Relaxed structures: TiFeCoSi

The Si and Ti atoms of TiFeCoSi were arranged in different patterns on the sites that they share. All patterns used one cell of 16 atoms with 8 of these sites, and the atoms and the lattice relaxed.

TiFeCoSi (F-43m), spin-polarized, relaxed in PBEsol (Quantum ESPRESSO):
{"group": "F-43m", "cell": {"a": 5.654}, "sites": [["Co", "4d", 0.25, 0.25, 0.75], ["Fe", "4c", 0.25, 0.25, 0.25], ["Si", "4b", 0, 0, 0.5], ["Ti", "4a", 0, 0, 0]]}

TiFeCoSi (P42/mmc), relaxed in PBEsol (Quantum ESPRESSO):
{"group": "P4_2/mmc", "cell": {"a": 3.842, "c": 6.155}, "sites": [["Co", "2d", 0, 0.5, 0.5], ["Fe", "2c", 0, 0.5, 0], ["Si", "2e", 0, 0, 0.25], ["Ti", "2f", 0.5, 0.5, 0.25]]}
